Relaxed structures: RuRh2Co2

The amount of Au in RuRh2Co2 was varied, by putting it in place of one Co atom (next to 9 Co and 3 Rh) in cells of 30 and 10 atoms. In each cell the atoms and the lattice relaxed.

RuRh2Co2 (P3m1), spin-polarized, relaxed in PBEsol:
{"group": "P3m1", "cell": {"a": 2.634, "c": 20.643}, "sites": [["Co", "1a", 0, 0, 0.3431], ["Co", "1a", 0, 0, 0.9531], ["Co", "1c", "2/3", "1/3", 0.0452], ["Co", "1c", "2/3", "1/3", 0.8616], ["Rh", "1a", 0, 0, 0.549], ["Rh", "1a", 0, 0, 0.7627], ["Rh", "1c", "2/3", "1/3", 0.4416], ["Rh", "1c", "2/3", "1/3", 0.6552], ["Ru", "1a", 0, 0, 0.1433], ["Ru", "1c", "2/3", "1/3", 0.2453]]}

RuRh2Co2 (P3m1), spin-polarized, relaxed in HSE06 (doubtful):
{"group": "P3m1", "cell": {"a": 2.693, "c": 21.085}, "sites": [["Co", "1a", 0, 0, 0.3449], ["Co", "1a", 0, 0, 0.9508], ["Co", "1c", "2/3", "1/3", 0.044], ["Co", "1c", "2/3", "1/3", 0.8591], ["Rh", "1a", 0, 0, 0.5503], ["Rh", "1a", 0, 0, 0.7592], ["Rh", "1c", "2/3", "1/3", 0.4449], ["Rh", "1c", "2/3", "1/3", 0.6535], ["Ru", "1a", 0, 0, 0.1489], ["Ru", "1c", "2/3", "1/3", 0.2444]]}

Au substituting for Co (next to 9 Co and 3 Rh) in RuRh2Co2 (P3m1), 8.33% Au, spin-polarized, relaxed in PBEsol:
{"group": "P31m", "cell": {"a": 4.579, "c": 20.826}, "sites": [["Au", "1a", 0, 0, 0.8635], ["Co", "1a", 0, 0, 0.0472], ["Co", "2b", "1/3", "2/3", 0.0483], ["Co", "2b", "1/3", "2/3", 0.8616], ["Co", "3c", 0, 0.3336, 0.3432], ["Co", "3c", 0, 0.3523, 0.9579], ["Rh", "1a", 0, 0, 0.4404], ["Rh", "1a", 0, 0, 0.6524], ["Rh", "2b", "1/3", "2/3", 0.4404], ["Rh", "2b", "1/3", "2/3", 0.6517], ["Rh", "3c", 0, 0.3331, 0.5467], ["Rh", "3c", 0, 0.3391, 0.7575], ["Ru", "1a", 0, 0, 0.2468], ["Ru", "2b", "1/3", "2/3", 0.2465], ["Ru", "3c", 0, 0.3327, 0.1456]]}

Au substituting for Co (next to 9 Co and 3 Rh) in RuRh2Co2 (P3m1), 25% Au, spin-polarized, relaxed in PBEsol:
10
Lattice="2.6684 0 0 -1.3342 2.3109 0 0 0 21.1745" pbc="T T T"
Co 1.334 0.77 1.151
Ru 0 0 3.183
Ru 1.334 0.77 5.272
Co 0 0 7.272
Rh 1.334 0.77 9.284
Rh 0 0 11.479
Rh 1.334 0.77 13.659
Rh 0 0 15.82
Au 1.334 0.77 18.256
Co 0 0 20.496

Au substituting for Co (next to 9 Co and 3 Rh) in RuRh2Co2 (P3m1), 25% Au, spin-polarized, relaxed in HSE06 (doubtful):
10
Lattice="2.7233 0 0 -1.3617 2.3585 0 0 0 21.5687" pbc="T T T"
Co 1.362 0.786 1.141
Ru 0 0 3.323
Ru 1.362 0.786 5.336
Co 0 0 7.438
Rh 1.362 0.786 9.541
Rh 0 0 11.736
Rh 1.362 0.786 13.911
Rh 0 0 16.077
Au 1.362 0.786 18.517
Co 0 0 20.825
